Trigonal ZnLa4Al3 from first principles

ZnLa4Al3 was derived from MgLa4Al3 (R-3m) by replacing Mg by Zn.

How was it computed?
Our DFT code relaxed the cell in r2SCAN, with our DFT code's soft PAW datasets, plane waves to 500 eV, Gaussian smearing of 0.1 eV. That geometry also served for the hybrid HSE06 (our DFT code). A copy was also relaxed with PBEsol (our DFT code).

Computing times, on virtual CPUs of a shared AMD EPYC server
Method | k-points | One run
r2SCAN (our DFT code) | 8×8×8 | 54 s on 1 CPU
PBEsol (our DFT code) | 8×8×8 | 52 s on 1 CPU
v2-sregTM (VASP) | 8×8×8 | not given
r2SCAN+SOC (our DFT code) | 8×8×8 | 97 s on 2 CPUs
HSE06 (our DFT code) | 7×7×7 | 38 s on 8 CPUs
HISS+SOC (our DFT code) | 7×7×7 | 3.6 min on 16 CPUs
One run is the wall time to compute the 8-atom cell from scratch, at fixed geometry with those k-points, plus any analysis of its bands, orbitals and charges, which differs between methods.

HSE06 tends to make a metal's bands too wide and its moments too large, so a GGA is often nearer to measurement. The density of states is a broadened average over interpolated bands, and can be 20% or more from the value at the Fermi level itself. A review of the runs doubts the density of states, as the average over energy may be far from the value at the Fermi level itself, and can even change the other way.

Where are the atoms?
The crystal is trigonal (R-3m). Its primitive cell in JSON:
{"lattice_angstrom": [[2.6902, 4.6595, 0.0], [-2.6902, 4.6595, 0.0], [0.0, -3.1063, 8.7921]], "species": ["Zn", "Al", "Al", "Al", "La", "La", "La", "La"], "fractional": [[0.0, 0.0, 0.0], [0.5, 0.5, 0.5], [0.2495, 0.2495, 0.7486], [0.7505, 0.7505, 0.2514], [0.1231, 0.1231, 0.3693], [0.8769, 0.8769, 0.6307], [0.3731, 0.3731, 0.1192], [0.6269, 0.6269, 0.8808]]}

What does the calculation predict?
Formation energy (eV/atom): r2SCAN gives −0.369, PBEsol gives −0.317
Volume per atom (Å³): r2SCAN gives 27.55, PBEsol gives 26.14
Bulk modulus (GPa): PBEsol gives 52
Density of states at E_F (states/eV per atom): r2SCAN gives 0.68, HSE06 gives 0.47, PBEsol gives 0.81
Shear modulus (GPa): PBEsol gives 28

It has no band gap in r2SCAN. It has none in HSE06 or HISS+SOC either. r2SCAN in the program GPAW has no result, as it didn't converge within the allowed steps.

What is known of its stability?
At 0 K, PBEsol finds an imaginary vibration in a supercell of 64 atoms, which may only come from too few k-points.